Relaxed structures: Ca2CdSbBi

In Ca2CdSbBi, every Sb atom was replaced by P or As. Each began in the structure of Ca2CdSbBi, and the atoms and the lattice relaxed within its symmetry.

Ca2CdSbBi (Cmc21), relaxed in HSE06 (VASP):
{"group": "Cmc2_1", "cell": {"a": 4.694, "b": 17.795, "c": 7.333}, "sites": [["Bi", "4a", 0, 0.1799, 0.2025], ["Ca", "4a", 0, 0.0209, 0.9968], ["Ca", "4a", 0, 0.1941, 0.6936], ["Cd", "4a", 0, 0.4014, 0.8272], ["Sb", "4a", 0, 0.4345, 0.2172]]}

Ca2CdPBi (Cmc21), relaxed in r2SCAN (VASP):
{"group": "Cmc2_1", "cell": {"a": 4.424, "b": 17.525, "c": 7.001}, "sites": [["Bi", "4a", 0, 0.1825, 0.1987], ["Ca", "4a", 0, 0.0218, 0.9946], ["Ca", "4a", 0, 0.1825, 0.6971], ["Cd", "4a", 0, 0.4052, 0.838], ["P", "4a", 0, 0.4425, 0.2088]]}

Ca2CdAsBi (Cmc21), relaxed in HSE06 (VASP):
{"group": "Cmc2_1", "cell": {"a": 4.503, "b": 17.631, "c": 7.099}, "sites": [["As", "4a", 0, 0.4404, 0.2119], ["Bi", "4a", 0, 0.1819, 0.1977], ["Ca", "4a", 0, 0.0211, 0.995], ["Ca", "4a", 0, 0.1854, 0.6979], ["Cd", "4a", 0, 0.4025, 0.8346]]}

Ca2CdAsBi (Cmc21), relaxed in PBEsol (VASP):
{"group": "Cmc2_1", "cell": {"a": 4.464, "b": 17.389, "c": 6.979}, "sites": [["As", "4a", 0, 0.4395, 0.2162], ["Bi", "4a", 0, 0.1832, 0.1952], ["Ca", "4a", 0, 0.0205, 0.9969], ["Ca", "4a", 0, 0.185, 0.695], ["Cd", "4a", 0, 0.4032, 0.8338]]}

Ca2CdAsBi (Cmc21), relaxed in r2SCAN (VASP):
{"group": "Cmc2_1", "cell": {"a": 4.496, "b": 17.608, "c": 7.095}, "sites": [["As", "4a", 0, 0.4399, 0.2124], ["Bi", "4a", 0, 0.182, 0.1983], ["Ca", "4a", 0, 0.0212, 0.9951], ["Ca", "4a", 0, 0.1857, 0.6968], ["Cd", "4a", 0, 0.4034, 0.8345]]}

Ca2CdAsBi (Cmc21), held on the lattice of Ca2CdSbBi, relaxed in HSE06 (VASP):
{"group": "Cmc2_1", "cell": {"a": 4.695, "b": 17.796, "c": 7.332}, "sites": [["As", "4a", 0, 0.4401, 0.293], ["Bi", "4a", 0, 0.1788, 0.292], ["Ca", "4a", 0, 0.0201, 0.506], ["Ca", "4a", 0, 0.1871, 0.8056], ["Cd", "4a", 0, 0.405, 0.6662]]}

Ca2CdAsBi (Cmc21), held on the lattice of Ca2CdSbBi, relaxed in PBEsol (VASP):
{"group": "Cmc2_1", "cell": {"a": 4.673, "b": 17.474, "c": 7.165}, "sites": [["As", "4a", 0, 0.4388, 0.2109], ["Bi", "4a", 0, 0.1798, 0.2047], ["Ca", "4a", 0, 0.0184, 0.9938], ["Ca", "4a", 0, 0.1875, 0.6962], ["Cd", "4a", 0, 0.4054, 0.8315]]}

Ca2CdAsBi (Cmc21), held on the lattice of Ca2CdSbBi, relaxed in r2SCAN (VASP):
{"group": "Cmc2_1", "cell": {"a": 4.687, "b": 17.773, "c": 7.346}, "sites": [["As", "4a", 0, 0.4396, 0.2073], ["Bi", "4a", 0, 0.1787, 0.2097], ["Ca", "4a", 0, 0.0204, 0.9939], ["Ca", "4a", 0, 0.1875, 0.6921], ["Cd", "4a", 0, 0.4061, 0.8341]]}
